Relaxed structures: Si3C2Ge

In Si3C2Ge, one C atom in 8 (site 1 of 2) was replaced by N, P or As. All runs used one cell of 24 atoms, in which the atoms and the lattice relaxed.

Si3C2Ge (P21), relaxed in PBE (VASP):
{"group": "P2_1", "cell": {"a": 3.237, "b": 5.58, "c": 9.03, "beta": 100.32}, "sites": [["C", "2a", 0.2191, 0.6191, 0.4382], ["C", "2a", 0.4426, 0.1315, 0.8852], ["Ge", "2a", 0.115, 0.133, 0.2299], ["Si", "2a", 0.1122, 0.5519, 0.2243], ["Si", "2a", 0.2377, 0.972, 0.4753], ["Si", "2a", 0.4634, 0.4675, 0.9268]]}

Si3C2Ge (P21), relaxed in rSCAN (GPAW):
{"group": "P2_1", "cell": {"a": 3.291, "b": 5.546, "c": 8.889, "beta": 100.66}, "sites": [["C", "2a", 0.2195, 0.6179, 0.439], ["C", "2a", 0.4423, 0.1309, 0.8845], ["Ge", "2a", 0.1127, 0.1319, 0.2251], ["Si", "2a", 0.1114, 0.5502, 0.2229], ["Si", "2a", 0.236, 0.9739, 0.4719], ["Si", "2a", 0.4612, 0.4702, 0.9227]]}

N substituting for C (site 1 of 2) in Si3C2Ge (P21), 1 in 8, relaxed in PBE (VASP):
24
Lattice="3.2893 -0.0054 5.5555 3.2874 0.0016 -5.5544 1.6392 8.8015 -0.0053" pbc="T T T"
Ge 3.28 2.003 -3.506
C 4.929 4.941 -3.445
Si 4.931 6.838 -3.075
Si 4.917 0.649 -2.607
Si 3.285 4.184 -2.633
N 1.654 1.018 -0.731
C 4.927 1 -0.732
C 3.276 3.854 -0.667
C 6.584 3.859 -0.668
Ge 4.942 6.778 -0.743
Si 3.332 1.969 -0.262
Si 6.529 1.97 -0.275
Si 1.644 4.636 0.144
Si 3.311 8.15 0.143
Si 4.929 4.581 0.16
Si 6.565 8.138 0.185
C 3.285 7.786 2.02
Ge 3.276 1.994 2.065
C 4.929 4.933 2.111
C 6.572 7.789 2.067
Si 4.925 6.832 2.476
Si 3.284 4.181 2.923
Si 4.929 0.667 2.965
Ge 4.933 6.819 4.811

P substituting for C (site 1 of 2) in Si3C2Ge (P21), 1 in 8, relaxed in PBE (VASP):
24
Lattice="3.3678 0.0111 5.6334 3.3661 -0.014 -5.6323 1.6797 8.9418 0.0201" pbc="T T T"
Ge 3.365 2.025 -3.522
C 5.05 4.989 -3.475
Si 5.025 6.898 -3.087
Si 5.042 0.667 -2.654
Si 3.362 4.237 -2.649
P 1.69 1.015 -0.733
C 5.058 1.059 -0.748
C 3.391 4.021 -0.662
C 6.714 3.994 -0.664
Ge 5.053 6.921 -0.737
Si 3.577 2.168 -0.211
Si 6.54 2.154 -0.206
Si 6.726 8.251 0.1
Si 1.674 4.711 0.16
Si 5.064 4.743 0.182
Si 3.355 8.006 0.342
C 6.734 7.822 1.986
Ge 3.345 2.041 2.1
C 5.052 5.019 2.17
C 3.368 7.853 2.213
Si 5.076 6.92 2.558
Si 5.036 0.594 2.723
Si 3.373 4.247 2.981
Ge 5.027 6.914 4.903

As substituting for C (site 1 of 2) in Si3C2Ge (P21), 1 in 8, relaxed in PBE (VASP):
24
Lattice="3.381 0.009 5.6632 3.3826 -0.0127 -5.6641 1.6861 8.973 0.0171" pbc="T T T"
Ge 3.383 2.032 -3.542
C 5.07 4.998 -3.506
Si 5.039 6.904 -3.1
Si 5.065 0.668 -2.669
Si 3.366 4.249 -2.666
C 5.073 1.063 -0.761
As 1.7 1.044 -0.723
C 6.748 4.028 -0.685
C 3.396 4.067 -0.68
Ge 5.084 6.922 -0.74
Si 3.67 2.242 -0.171
Si 6.489 2.215 -0.179
Si 1.673 4.746 0.142
Si 6.751 8.277 0.076
Si 5.089 4.734 0.184
Si 3.384 7.975 0.367
C 6.758 7.827 1.966
Ge 3.368 2.039 2.122
C 5.07 5.034 2.175
C 3.376 7.86 2.242
Si 5.097 6.93 2.571
Si 5.068 0.579 2.682
Si 3.391 4.254 2.993
Ge 5.053 6.946 4.925

As substituting for C (site 1 of 2) in Si3C2Ge (P21), 1 in 8, relaxed in rSCAN (GPAW):
24
Lattice="3.3698 0.008 5.6414 3.3717 -0.01 -5.6426 1.6828 8.9048 0.0141" pbc="T T T"
Ge 3.37 2.012 -3.532
C 5.053 4.962 -3.497
Si 5.026 6.854 -3.079
Si 5.05 0.675 -2.666
Si 3.353 4.209 -2.662
C 5.055 1.049 -0.764
As 1.694 1.048 -0.715
C 3.376 4.036 -0.685
C 6.735 3.998 -0.691
Ge 5.07 6.864 -0.733
Si 3.666 2.227 -0.164
Si 6.458 2.201 -0.172
Si 1.667 4.72 0.13
Si 6.73 8.204 0.078
Si 5.072 4.684 0.178
Si 3.378 7.922 0.352
C 6.737 7.775 1.967
Ge 3.364 2.017 2.111
C 5.055 4.997 2.164
C 3.366 7.802 2.22
Si 5.079 6.879 2.566
Si 5.055 0.587 2.687
Si 3.384 4.213 2.976
Ge 5.041 6.901 4.905
